Ag8Cu (P-1)

The starting structure is a calculated one from the Open Quantum Materials Database.

How was it computed?
r2SCAN: meta-GGA DFT (our DFT code), gave the structure
PBEsol: plane-wave DFT (our DFT code), relaxed for itself
PET-MAD-S 1.6: machine-learned potential, relaxed for itself

Computing times, on virtual CPUs of a shared AMD EPYC server
Method | k-points | One run
r2SCAN (our DFT code) | 7×7×6 | 2.1 min on 2 CPUs
r2SCAN (VASP) | 7×7×6 | not given
PBEsol (our DFT code) | 7×7×6 | 81 s on 2 CPUs
r2SCAN+D3(BJ)-ATM (our DFT code) | 7×7×6 | 84 s on 2 CPUs
HSE06 (our DFT code) | 7×7×6 | 4.4 min on 12 CPUs
PET-MAD-S 1.6 | n/a | under 1 s on 1 CPU
One run is the wall time to compute the 9-atom cell from scratch, at fixed geometry with those k-points, plus any analysis of its bands, orbitals and charges, which differs between methods.

The density of states is a broadened average over interpolated bands, and can be 20% or more from the value at the Fermi level itself.

What does the calculation predict?
Property | r2SCAN | PBEsol | PET-MAD-S 1.6
Formation energy (eV/atom) | 0.043 | 0.037 | 0.044
Volume per atom (Å³) | 16.68 | 16.11 | 16.80
Bulk modulus (GPa) | n/a | 123 | 90
Density of states at E_F (states/eV per atom) | 0.24 | 0.25 | n/a
Highest phonon at Γ (cm⁻¹) | n/a | 179 | 162

It has no band gap in r2SCAN. It has none in HSE06 either.

What is known of its stability?
At 0 K, PBEsol finds no imaginary vibration at the zone centre. In r2SCAN it is unstable against its elements.

Where are the atoms?
{"space_group": "P-1 (No. 2)", "abc_angstrom": [4.965, 4.981, 6.38], "angles": [83.05, 75.47, 80.51], "sites": [["Cu", "1a", 0, 0, 0], ["Ag", "2i", 0.5587, 0.1103, 0.7834], ["Ag", "2i", 0.1106, 0.2205, 0.5641], ["Ag", "2i", 0.6677, 0.3266, 0.3302], ["Ag", "2i", 0.2163, 0.4433, 0.1092]]}